Cubic NiAu4 from first principles

This crystal was modelled from NiHg4 (Im-3m) by replacing Hg by Au.

We optimised the atoms and lattice with plane-wave PBEsol in VASP, keeping the symmetry. We then ran r2SCAN (VASP) on the result. For comparison we relaxed it with the machine-learned potential PET-OMat-S.

Computing times, on virtual CPUs of a shared AMD EPYC server
Method | k-points | One run
PBEsol (VASP) | 10×10×10 | 50 s on 1 CPU
r2SCAN (VASP) | 10×10×10 | 3.1 min on 1 CPU
PET-OMat-S | n/a | under 1 s on 1 CPU
One run is the wall time to compute the 5-atom cell from scratch, at fixed geometry with those k-points, plus any analysis of its bands, orbitals and charges, which differs between methods.

The properties listed below are for a state with no moment on Ni. The density of states is a broadened average over interpolated bands, and can be 20% or more from the value at the Fermi level itself.

data_NiAu4
_symmetry_space_group_name_H-M 'Im-3m'
_symmetry_Int_Tables_number 229
_cell_length_a 5.688
_cell_length_b 5.688
_cell_length_c 5.688
_cell_angle_alpha 90
_cell_angle_beta 90
_cell_angle_gamma 90
loop_
_atom_site_label
_atom_site_fract_x
_atom_site_fract_y
_atom_site_fract_z
Ni1 0 0 0
Au1 0.25 0.25 0.25

Property | PBEsol | PET-OMat-S | r2SCAN
Formation energy (eV/atom) | 0.333 | 0.254 | n/a
Volume per atom (Å³) | 18.40 | 19.45 | n/a
Bulk modulus (GPa) | n/a | 111 | n/a
Density of states at E_F (states/eV per atom) | 0.69 | n/a | 0.61
Highest phonon at Γ (cm⁻¹) | 289 | 261 | n/a

It has no band gap in PBEsol, and the states at the Fermi level are mainly Ni d and Au d.

At 0 K, PBEsol finds a vibration that is very soft or unstable. In PBEsol it is unstable against its elements.